Relaxed structures: Mg3La3TlGa2

One point defect at a time was put into Mg3La3TlGa2: La-on-Mg antisite; Ga-on-Mg antisite; Ga vacancy (next to 3 La and 6 Mg). The perfect cell has 27 atoms. Its lattice was held, and the atoms relaxed.

Mg3La3TlGa2 (P3), relaxed in PBE:
{"group": "P3", "cell": {"a": 7.707, "c": 4.701}, "sites": [["Ga", "1a", 0, 0, 0.0036], ["Ga", "1b", "1/3", "2/3", 0.5001], ["La", "3d", 0.0104, 0.4253, 0.999], ["Mg", "3d", 0.006, 0.766, 0.4997], ["Tl", "1c", "2/3", "1/3", 0.5002]]}

A neutral La-on-Mg antisite in Mg3La3TlGa2 (P3), 27-atom cell, spin-polarized, relaxed in PBE:
27
Lattice="7.7073 0 4.701 -3.8536 6.6747 4.701 -3.8536 -6.6747 4.701" pbc="T T T"
Ga -0.022 0.044 0.051
Mg 0.894 -1.615 2.312
Mg -1.84 0.038 2.36
Mg 0.963 1.575 2.356
La -1.511 -2.813 4.686
Ga 0.003 -0.006 4.665
La 3.202 0.032 4.704
La -1.637 2.73 4.731
Tl -3.725 -2.257 7.046
Mg -1.813 0.07 7.037
Mg 0.94 1.564 7.043
Ga -3.852 2.238 7.047
Tl 0.02 4.463 7.044
Ga -0.012 -4.436 7.057
Tl 3.84 -2.223 7.072
Mg 0.883 -1.618 7.079
Ga 3.815 2.052 7.054
Ga -0.044 0.067 9.33
La 2.193 -3.943 9.397
La -1.556 -2.828 9.398
La -4.459 0.116 9.408
La 3.236 0.06 9.41
La -1.661 2.777 9.4
La 2.26 3.858 9.432
La 0.855 -1.712 11.744
Mg -1.908 0.129 11.763
Mg 0.935 1.637 11.766

A neutral Ga-on-Mg antisite in Mg3La3TlGa2 (P3), 27-atom cell, relaxed in PBE:
27
Lattice="7.7073 0 4.701 -3.8536 6.6747 4.701 -3.8536 -6.6747 4.701" pbc="T T T"
Mg 0.883 -1.614 2.373
Mg -1.83 0.034 2.374
Mg 0.96 1.556 2.378
La -1.571 -2.827 4.711
Ga 0 -0.008 4.697
La 3.226 0.088 4.705
La -1.672 2.763 4.71
Ga -0.008 -4.439 7.049
Tl 3.859 -2.21 7.044
Mg 0.884 -1.596 7.038
Mg -1.849 0.053 7.036
Mg 0.95 1.584 7.035
Ga -3.865 2.235 7.047
Ga 3.868 2.224 7.049
Tl -0.008 4.462 7.049
Tl -3.863 -2.232 7.054
La 2.2 -3.935 9.387
La -1.521 -2.776 9.44
Ga 0.004 0.007 9.376
La -4.511 0.063 9.404
La 3.181 0.063 9.418
La -1.665 2.752 9.414
La 2.329 3.878 9.386
Mg -1.794 0.014 11.746
Mg 0.952 1.538 11.745
Ga 0.854 -1.675 11.765
Ga 0.007 -0.004 14.065

A neutral Ga vacancy (next to 3 La and 6 Mg) in Mg3La3TlGa2 (P3), 27-atom cell, spin-polarized, relaxed in PBE:
{"group": "R3", "cell": {"a": 13.349, "c": 14.103}, "sites": [["Ga", "3a", 0, 0, 0.3324], ["Ga", "3a", 0, 0, 0.6651], ["Ga", "9b", 0.0015, 0.6676, 0.4998], ["La", "9b", 0.1889, 0.8001, 0.0011], ["La", "9b", 0.1898, 0.8002, 0.3329], ["La", "9b", 0.1909, 0.7992, 0.667], ["Mg", "9b", 0.076, 0.9177, 0.8339], ["Mg", "9b", 0.0766, 0.9181, 0.1661], ["Mg", "9b", 0.0766, 0.9175, 0.5003], ["Tl", "9b", 0.001, 0.3342, 0.4999]]}
